Relaxed structures: In4TeSe2S

In In4TeSe2S, every In atom was replaced by Al or Ga. Each began in the structure of In4TeSe2S, and the atoms and the lattice relaxed within its symmetry.

In4TeSe2S (P3m1), relaxed in PBE+D3(BJ) (VASP):
{"group": "P3m1", "cell": {"a": 4.072, "c": 33.257}, "sites": [["In", "1a", 0, 0, 0.0381], ["In", "1a", 0, 0, 0.4623], ["In", "1a", 0, 0, 0.5456], ["In", "1a", 0, 0, 0.954], ["In", "1c", "2/3", "1/3", 0.2021], ["In", "1c", "2/3", "1/3", 0.2862], ["In", "1c", "2/3", "1/3", 0.7136], ["In", "1c", "2/3", "1/3", 0.7981], ["S", "1a", 0, 0, 0.6813], ["S", "1a", 0, 0, 0.8302], ["Se", "1a", 0, 0, 0.1641], ["Se", "1a", 0, 0, 0.3244], ["Se", "1b", "1/3", "2/3", 0.0761], ["Se", "1b", "1/3", "2/3", 0.9161], ["Te", "1b", "1/3", "2/3", 0.4161], ["Te", "1b", "1/3", "2/3", 0.5917]]}

Al4TeSe2S (P3m1), relaxed in PBE+D3(BJ) (VASP):
{"group": "P3m1", "cell": {"a": 3.77, "c": 32.606}, "sites": [["Al", "1a", 0, 0, 0.0354], ["Al", "1a", 0, 0, 0.4647], ["Al", "1a", 0, 0, 0.5428], ["Al", "1a", 0, 0, 0.9569], ["Al", "1c", "2/3", "1/3", 0.2049], ["Al", "1c", "2/3", "1/3", 0.2835], ["Al", "1c", "2/3", "1/3", 0.7166], ["Al", "1c", "2/3", "1/3", 0.7952], ["S", "1a", 0, 0, 0.6871], ["S", "1a", 0, 0, 0.8246], ["Se", "1a", 0, 0, 0.1695], ["Se", "1a", 0, 0, 0.3189], ["Se", "1b", "1/3", "2/3", 0.0708], ["Se", "1b", "1/3", "2/3", 0.9215], ["Te", "1b", "1/3", "2/3", 0.4208], ["Te", "1b", "1/3", "2/3", 0.5867]]}

Ga4TeSe2S (P3m1), relaxed in PBE+D3(BJ) (VASP):
{"group": "P3m1", "cell": {"a": 3.811, "c": 31.693}, "sites": [["Ga", "1a", 0, 0, 0.0346], ["Ga", "1a", 0, 0, 0.4657], ["Ga", "1a", 0, 0, 0.5421], ["Ga", "1a", 0, 0, 0.9575], ["Ga", "1c", "2/3", "1/3", 0.206], ["Ga", "1c", "2/3", "1/3", 0.2832], ["Ga", "1c", "2/3", "1/3", 0.7167], ["Ga", "1c", "2/3", "1/3", 0.7942], ["S", "1a", 0, 0, 0.6857], ["S", "1a", 0, 0, 0.8251], ["Se", "1a", 0, 0, 0.1694], ["Se", "1a", 0, 0, 0.3199], ["Se", "1b", "1/3", "2/3", 0.0713], ["Se", "1b", "1/3", "2/3", 0.9209], ["Te", "1b", "1/3", "2/3", 0.4213], ["Te", "1b", "1/3", "2/3", 0.5864]]}
